Crystal record: Pd3PtNi4Sn8 (I4mm)

Pd3PtNi4Sn8 was built from PdNiSi2 (Pmm2; itself made from NiSi by substitution) by replacing Si by Sn, then replacing 25% of the Pd by Pt in an ordered pattern.

How was it computed?
r2SCAN: meta-GGA DFT (VASP), gave the structure
PBEsol: plane-wave DFT (VASP), relaxed for itself
PET-OMat-S: machine-learned potential, relaxed for itself

Computing times, on virtual CPUs of a shared Intel Xeon server
Method | k-points | One run
r2SCAN (VASP) | 5×5×5 | 2.7 min on 12 CPUs
PBEsol (VASP) | 5×5×5 | 2.1 min on 4 CPUs
PET-OMat-S | n/a | under 1 s on 1 CPU
One run is the wall time to compute the 16-atom cell from scratch, at fixed geometry with those k-points, plus any analysis of its bands, orbitals and charges, which differs between methods.

A machine-learned potential finds that this structure, once disturbed, distorts and gains at least 57 meV per atom. The properties listed below are for a state with no moment on Ni. The density of states is a broadened average over interpolated bands, and can be 20% or more from the value at the Fermi level itself.

What does the calculation predict?
Method | Formation energy (eV/atom) | Volume per atom (Å³) | Density of states within 0.4 eV of E_F (states/eV per atom)
r2SCAN | −0.185 | 18.01 | 0.37
PBEsol | −0.277 | 17.57 | 0.38
PET-OMat-S | −0.240 | 18.38 | n/a

It has no band gap in r2SCAN. VdW-DF2 in the program VASP disagrees on the volume per atom, giving 21.45 Å³.

What is known of its stability?
At 0 K, PET-OMat-S finds almost no stiffness against one strain.

Where are the atoms?
data_Pd3PtNi4Sn8
_symmetry_space_group_name_H-M 'I4mm'
_symmetry_Int_Tables_number 107
_cell_length_a 7.322
_cell_length_b 7.322
_cell_length_c 10.75
_cell_angle_alpha 90
_cell_angle_beta 90
_cell_angle_gamma 90
loop_
_atom_site_label
_atom_site_fract_x
_atom_site_fract_y
_atom_site_fract_z
Sn1 0 0 0.0901
Sn2 0 0.5 0.0881
Sn3 0 0 0.5911
Sn4 0.2498 0.2498 0.4142
Ni1 0.2503 0.2503 0.165
Pt1 0 0 0.3334
Pd1 0 0.5 0.3302
Pd2 0 0 0.8319